Trigonal RhCoPt2 from first principles

The starting structure is a calculated one from the Alexandria database (agm003176554).

How was it computed?
We optimised the atoms and lattice with plane-wave PBEsol, keeping the symmetry. We then ran the hybrid HSE06 on the result. For comparison we relaxed it with the machine-learned potential PET-OMat-S and r2SCAN.

Computing times, on virtual CPUs of a shared AMD EPYC server
Method | k-points | One run
PBEsol | 15×15×15 | 92 s on 1 CPU
r2SCAN | 15×15×15 | 63 s on 2 CPUs
HSEsol | 14×14×14 | 58 s on 16 CPUs
HSE06 | 14×14×14 | 60 s on 16 CPUs
PET-OMat-S | n/a | under 1 s on 1 CPU
PBEsol+DMFT (w2dynamics) | 14×14×14 | not given
One run is the wall time to compute the 4-atom cell from scratch, at fixed geometry with those k-points, plus any analysis of its bands, orbitals and charges, which differs between methods. DMFT's k-points and times are for primitive cells, which can have fewer atoms, and one run covers its bands and all the iterations of its loop.

HSE06 tends to make a metal's bands too wide and its moments too large, so a GGA is often nearer to measurement. The density of states is a broadened average over interpolated bands, and can be 20% or more from the value at the Fermi level itself. Bulk RhCoPt2 was computed with parallel spins. At its relaxed geometry under PBEsol, the lower of two antiparallel starts ends within 15 meV per magnetic atom, so the true order is left open.

Where are the atoms?
{"space_group": "R-3m (No. 166, hexagonal axes)", "abc_angstrom": [2.7, 2.7, 26.012], "angles": [90, 90, 120], "sites": [["Co", "3a", 0, 0, 0], ["Rh", "3b", 0, 0, 0.5], ["Pt", "6c", 0, 0, 0.2536]]}

What does the calculation predict?
Property | PBEsol | HSE06 | PET-OMat-S | r2SCAN
Formation energy (eV/atom) | −0.001 | n/a | −0.025 | n/a
Spin moment per atom (μB) | 0.55 | 0.68 | n/a | 0.91
Volume per atom (Å³) | 13.68 | n/a | 14.22 | n/a
Bulk modulus (GPa) | 270 | n/a | 211 | n/a
Density of states at E_F (states/eV per atom) | 1.41 | 0.58 | n/a | 1.13
Shear modulus (GPa) | 120 | n/a | 100 | n/a

It has no band gap in PBEsol, and the states at the Fermi level are mainly Pt d, Rh d and Co d. It has none in HSEsol or HSE06 either. Dynamical mean-field theory (PBEsol+DMFT in w2dynamics; U = 7.3 eV and J = 0.88 eV on Co d; U = 4.5 eV and J = 0.67 eV on Rh d) describes the paramagnet at 600 K. Such results depend on U and J. The paramagnet is a metal whose quasiparticles are damped, so its mass enhancement is rough. It has a mass enhancement of 2.1 and unscreened d moments of up to 1.1 μB.

What is known of its stability?
At 0 K, PBEsol finds no imaginary vibration at the zone centre.